Relaxed structures: WS2

In WS2, one W atom in 8 was replaced by Li or Ir. All runs used one cell of 24 atoms, in which the atoms and the lattice relaxed.

Li substituting for W in WS2 (P63/mmc), 1 in 8, spin-polarized, relaxed in r2SCAN+D3(BJ) (VASP):
{"group": "P-6m2", "cell": {"a": 6.397, "c": 12.267}, "sites": [["Li", "1a", 0, 0, 0], ["S", "2g", 0, 0, 0.3737], ["S", "2i", "2/3", "1/3", 0.1223], ["S", "6n", 0.1706, 0.3412, 0.1273], ["S", "6n", 0.5, 0, 0.3736], ["W", "1f", "2/3", "1/3", 0.5], ["W", "3j", 0.0138, 0.5069, 0], ["W", "3k", 0.1667, 0.3334, 0.5]]}

Li substituting for W in WS2 (P63/mmc), 1 in 8, spin-polarized, relaxed in rev-vdW-DF2 (VASP) (doubtful):
{"group": "P-6m2", "cell": {"a": 6.398, "c": 12.265}, "sites": [["Li", "1a", 0, 0, 0], ["S", "2g", 0, 0, 0.3723], ["S", "2i", "2/3", "1/3", 0.1241], ["S", "6n", 0, 0.5, 0.3722], ["S", "6n", 0.1705, 0.341, 0.1284], ["W", "1f", "2/3", "1/3", 0.5], ["W", "3j", 0.0126, 0.5063, 0], ["W", "3k", 0.1667, 0.3334, 0.5]]}

Li substituting for W in WS2 (P63/mmc), 1 in 8, spin-polarized, relaxed in LDA (SIESTA) (doubtful):
{"group": "P-6m2", "cell": {"a": 6.303, "c": 11.802}, "sites": [["Li", "1a", 0, 0, 0], ["S", "2g", 0, 0, 0.3678], ["S", "2i", "2/3", "1/3", 0.129], ["S", "6n", 0.0001, 0.5, 0.3677], ["S", "6n", 0.1701, 0.3402, 0.1326], ["W", "1f", "2/3", "1/3", 0.5], ["W", "3j", 0.0097, 0.5049, 0], ["W", "3k", 0.1667, 0.3334, 0.5]]}

Ir substituting for W in WS2 (P63/mmc), 1 in 8, relaxed in r2SCAN+D3(BJ) (VASP):
24
Lattice="6.4037 0.0644 0 -3.146 5.4484 0 0 0 12.3657" pbc="T T T"
S 4.698 0.909 1.46
S 1.598 1.011 1.59
S 0.09 3.621 1.591
S 3.331 3.752 1.563
Ir -0.291 1.663 3.106
W 3.276 1.897 3.106
W -1.492 4.6 3.106
W 1.697 4.632 3.106
S 1.598 1.011 4.623
S 0.09 3.621 4.622
S 3.331 3.752 4.65
S 4.698 0.909 4.753
S -0.005 1.826 7.734
S 3.196 1.861 7.734
S -1.573 4.554 7.73
S 1.626 4.581 7.734
W 1.594 0.933 9.289
W 4.794 0.965 9.289
W 0.021 3.658 9.289
W 3.226 3.692 9.289
S -0.005 1.826 10.845
S 3.196 1.861 10.845
S -1.573 4.554 10.848
S 1.626 4.581 10.845

Ir substituting for W in WS2 (P63/mmc), 1 in 8, relaxed in rev-vdW-DF2 (VASP):
24
Lattice="6.4025 0.0634 0 -3.1464 5.4496 0 0 0 12.3788" pbc="T T T"
S 4.694 0.907 1.436
S 3.326 3.75 1.549
S 1.599 1.01 1.578
S 0.09 3.624 1.578
Ir -0.28 1.668 3.11
W 3.282 1.894 3.11
W -1.497 4.598 3.11
W 1.697 4.64 3.11
S 1.599 1.01 4.642
S 0.09 3.624 4.641
S 3.326 3.75 4.671
S 4.694 0.907 4.783
S -0.006 1.826 7.727
S 3.194 1.861 7.726
S -1.574 4.554 7.723
S 1.624 4.58 7.726
W 1.593 0.932 9.299
W 4.793 0.964 9.299
W 0.02 3.658 9.299
W 3.225 3.692 9.299
S -0.006 1.826 10.871
S 3.194 1.861 10.872
S -1.574 4.554 10.876
S 1.624 4.58 10.872

Ir substituting for W in WS2 (P63/mmc), 1 in 8, relaxed in HSE06+D3(BJ) (VASP):
24
Lattice="6.3035 0.0728 0 -3.0887 5.3501 0 0 0 11.8821" pbc="T T T"
S 4.625 0.899 1.348
S 3.291 3.696 1.442
S 1.574 1 1.47
S 0.097 3.558 1.469
Ir -0.279 1.634 2.985
W 3.223 1.876 2.985
W -1.455 4.523 2.985
W 1.68 4.546 2.985
S 1.574 1 4.5
S 0.097 3.558 4.501
S 3.291 3.696 4.528
S 4.625 0.899 4.622
S -0.007 1.793 7.373
S 3.144 1.834 7.373
S -1.542 4.473 7.368
S 1.604 4.501 7.373
W 1.568 0.919 8.926
W 4.718 0.953 8.926
W 0.024 3.594 8.926
W 3.182 3.634 8.926
S -0.007 1.793 10.479
S 3.144 1.834 10.48
S -1.542 4.473 10.484
S 1.604 4.501 10.479

Ir substituting for W in WS2 (P63/mmc), 1 in 8, relaxed in LDA (SIESTA):
{"group": "Amm2", "cell": {"a": 11.924, "b": 6.21, "c": 10.997}, "sites": [["Ir", "2b", 0.5, 0, 0.1976], ["S", "4c", 0.1312, 0, 0.1706], ["S", "4c", 0.1317, 0, 0.6698], ["S", "4c", 0.3602, 0, 0.3465], ["S", "4c", 0.3697, 0, 0.826], ["S", "8f", 0.1313, 0.2494, 0.9205], ["S", "8f", 0.3719, 0.2401, 0.0824], ["W", "2a", 0, 0, 0.3366], ["W", "2a", 0, 0, 0.8357], ["W", "2b", 0.5, 0, 0.6624], ["W", "4d", 0, 0.2498, 0.5863], ["W", "4e", 0.5, 0.2477, 0.412]]}
